Relaxed structures: TiIrAu

The outermost plane of Au on both faces of a (100) film of TiIrAu was replaced by Cu, Ag or Pt. The film has 18 atoms in its cell. They relaxed, at the in-plane lattice that an earlier step gave it.

A (100) film of TiIrAu, about 13 Å thick (on the ordered crystal's own axes), relaxed in PBEsol:
18
Lattice="2.9012 0 0 0 7.355 0 0 0 24.5554" pbc="T T F"
Au 0 1.585 6.474
Ir 0 5.701 6.621
Ti 1.451 3.806 7.618
Ti 1.451 7.204 8.074
Ir 0 5.207 9.217
Au 0 1.953 9.32
Au 1.451 7.263 10.836
Ir 1.451 3.893 10.979
Ti 0 1.928 12.162
Ti 0 5.433 12.393
Ir 1.451 3.468 13.576
Au 1.451 0.097 13.72
Au 0 5.408 15.236
Ir 0 2.154 15.338
Ti 1.451 0.157 16.481
Ti 1.451 3.555 16.937
Ir 0 1.66 17.935
Au 0 5.775 18.082

A (100) film of TiIrAu, about 13 Å thick (on the ordered crystal's own axes), relaxed in r2SCAN:
18
Lattice="2.9012 0 0 0 7.355 0 0 0 24.5554" pbc="T T F"
Au 0 1.49 6.357
Ir 0 5.677 6.511
Ti 1.451 3.765 7.445
Ti 1.451 7.146 8.033
Ir 0 5.107 9.106
Au 0 1.941 9.239
Au 1.451 7.216 10.817
Ir 1.451 3.931 10.975
Ti 0 1.939 12.097
Ti 0 5.421 12.458
Ir 1.451 3.43 13.581
Au 1.451 0.144 13.739
Au 0 5.419 15.317
Ir 0 2.254 15.449
Ti 1.451 0.214 16.522
Ti 1.451 3.596 17.111
Ir 0 1.684 18.044
Au 0 5.87 18.198

A (100) film of TiIrAu, about 13 Å thick (on the ordered crystal's own axes), with Cu for the outermost Au, relaxed in PBEsol:
18
Lattice="2.9012 0 0 0 7.355 0 0 0 24.6091" pbc="T T F"
Cu 0 1.449 6.652
Ir 0 5.765 6.677
Ti 1.451 3.841 7.672
Ti 1.451 7.228 8.146
Au 0 1.983 9.281
Ir 0 5.222 9.269
Au 1.451 7.293 10.87
Ir 1.451 3.877 11.007
Ti 0 1.927 12.201
Ti 0 5.434 12.409
Ir 1.451 3.483 13.602
Au 1.451 0.067 13.739
Ir 0 2.139 15.34
Au 0 5.378 15.328
Ti 1.451 0.133 16.463
Ti 1.451 3.52 16.938
Ir 0 1.595 17.932
Cu 0 5.911 17.957

A (100) film of TiIrAu, about 13 Å thick (on the ordered crystal's own axes), with Cu for the outermost Au, relaxed in r2SCAN:
18
Lattice="2.9012 0 0 0 7.355 0 0 0 24.6091" pbc="T T F"
Cu 0 1.325 6.539
Ir 0 5.762 6.572
Ti 1.451 3.803 7.482
Ti 1.451 7.172 8.113
Au 0 1.981 9.182
Ir 0 5.116 9.151
Au 1.451 7.244 10.852
Ir 1.451 3.922 11.003
Ti 0 1.939 12.127
Ti 0 5.421 12.482
Ir 1.451 3.439 13.606
Au 1.451 0.116 13.757
Au 0 5.38 15.427
Ir 0 2.244 15.458
Ti 1.451 0.189 16.496
Ti 1.451 3.557 17.127
Ir 0 1.598 18.037
Cu 0 6.036 18.07

A (100) film of TiIrAu, about 13 Å thick (on the ordered crystal's own axes), with Ag for the outermost Au, relaxed in PBEsol:
18
Lattice="2.9012 0 0 0 7.355 0 0 0 24.6091" pbc="T T F"
Ag 0 2.015 6.432
Ir 0 5.421 6.675
Ti 1.451 7.059 7.97
Ti 1.451 3.901 8.132
Au 0 1.793 9.211
Ir 0 5.524 9.508
Au 1.451 0.092 10.936
Ir 1.451 3.587 10.896
Ti 0 5.336 12.207
Ti 0 2.025 12.402
Ir 1.451 3.774 13.713
Au 1.451 7.269 13.673
Ir 0 1.836 15.101
Au 0 5.567 15.398
Ti 1.451 3.459 16.477
Ti 1.451 0.301 16.639
Ir 0 1.94 17.934
Ag 0 5.346 18.177

A (100) film of TiIrAu, about 13 Å thick (on the ordered crystal's own axes), with Ag for the outermost Au, relaxed in r2SCAN:
18
Lattice="2.9012 0 0 0 7.355 0 0 0 24.6091" pbc="T T F"
Ag 0 2.199 6.261
Ir 0 5.358 6.6
Ti 1.451 7.003 7.877
Ti 1.451 3.887 8.126
Au 0 1.743 9.079
Ir 0 5.529 9.476
Au 1.451 0.133 10.931
Ir 1.451 3.532 10.878
Ti 0 5.318 12.156
Ti 0 2.042 12.453
Ir 1.451 3.828 13.731
Au 1.451 7.228 13.678
Ir 0 1.832 15.133
Au 0 5.618 15.53
Ti 1.451 3.473 16.483
Ti 1.451 0.357 16.732
Ir 0 2.002 18.009
Ag 0 5.161 18.348

A (100) film of TiIrAu, about 13 Å thick (on the ordered crystal's own axes), with Pt for the outermost Au, relaxed in PBEsol:
18
Lattice="2.9012 0 0 0 7.355 0 0 0 24.6091" pbc="T T F"
Ir 0 5.659 6.616
Pt 0 1.598 6.68
Ti 1.451 3.718 7.613
Ti 1.451 7.197 8.034
Ir 0 5.171 9.204
Au 0 1.925 9.424
Au 1.451 7.227 10.855
Ir 1.451 3.92 11.006
Ti 0 1.929 12.178
Ti 0 5.431 12.432
Ir 1.451 3.441 13.603
Au 1.451 0.134 13.754
Au 0 5.435 15.185
Ir 0 2.19 15.405
Ti 1.451 0.163 16.575
Ti 1.451 3.643 16.996
Pt 0 5.762 17.929
Ir 0 1.701 17.993

A (100) film of TiIrAu, about 13 Å thick (on the ordered crystal's own axes), with Pt for the outermost Au, relaxed in r2SCAN:
18
Lattice="2.9012 0 0 0 7.355 0 0 0 24.6091" pbc="T T F"
Ir 0 5.625 6.516
Pt 0 1.55 6.592
Ti 1.451 3.686 7.494
Ti 1.451 7.145 7.975
Ir 0 5.106 9.12
Au 0 1.91 9.367
Au 1.451 7.193 10.837
Ir 1.451 3.946 11.001
Ti 0 1.94 12.134
Ti 0 5.421 12.475
Ir 1.451 3.415 13.608
Au 1.451 0.167 13.772
Au 0 5.45 15.242
Ir 0 2.255 15.489
Ti 1.451 0.216 16.634
Ti 1.451 3.675 17.115
Pt 0 5.811 18.017
Ir 0 1.736 18.093
